Relaxed structures: Mo5Si3

Hydrostatic pressure was applied to Mo5Si3. The atoms and the lattice relaxed at each pressure.

Mo5Si3 (I4/mcm), at 2 GPa, relaxed in r2SCAN (VASP):
{"group": "I4/mcm", "cell": {"a": 9.627, "c": 4.881}, "sites": [["Mo", "4b", 0, 0.5, 0.25], ["Mo", "16k", 0.077, 0.2239, 0], ["Si", "4a", 0, 0, 0.25], ["Si", "8h", 0.1673, 0.3327, 0.5]]}

Mo5Si3 (I4/mcm), at 2 GPa, relaxed in PBEsol (GPAW):
{"group": "I4/mcm", "cell": {"a": 9.59, "c": 4.854}, "sites": [["Mo", "4b", 0, 0.5, 0.25], ["Mo", "16k", 0.0768, 0.2245, 0], ["Si", "4a", 0, 0, 0.25], ["Si", "8h", 0.1675, 0.3325, 0.5]]}

Mo5Si3 (I4/mcm), at 4 GPa, relaxed in r2SCAN (VASP):
{"group": "I4/mcm", "cell": {"a": 9.605, "c": 4.868}, "sites": [["Mo", "4b", 0, 0.5, 0.25], ["Mo", "16k", 0.077, 0.2238, 0], ["Si", "4a", 0, 0, 0.25], ["Si", "8h", 0.1673, 0.3327, 0.5]]}

Mo5Si3 (I4/mcm), at 4 GPa, relaxed in PBEsol (GPAW):
{"group": "I4/mcm", "cell": {"a": 9.568, "c": 4.841}, "sites": [["Mo", "4b", 0, 0.5, 0.25], ["Mo", "16k", 0.0768, 0.2244, 0], ["Si", "4a", 0, 0, 0.25], ["Si", "8h", 0.1676, 0.3324, 0.5]]}

Mo5Si3 (I4/mcm), at 6 GPa, relaxed in r2SCAN (VASP):
{"group": "I4/mcm", "cell": {"a": 9.584, "c": 4.854}, "sites": [["Mo", "4b", 0, 0.5, 0.25], ["Mo", "16k", 0.077, 0.2238, 0], ["Si", "4a", 0, 0, 0.25], ["Si", "8h", 0.1674, 0.3326, 0.5]]}

Mo5Si3 (I4/mcm), at 6 GPa, relaxed in PBEsol (GPAW):
{"group": "I4/mcm", "cell": {"a": 9.546, "c": 4.827}, "sites": [["Mo", "4b", 0, 0.5, 0.25], ["Mo", "16k", 0.0768, 0.2244, 0], ["Si", "4a", 0, 0, 0.25], ["Si", "8h", 0.1676, 0.3324, 0.5]]}
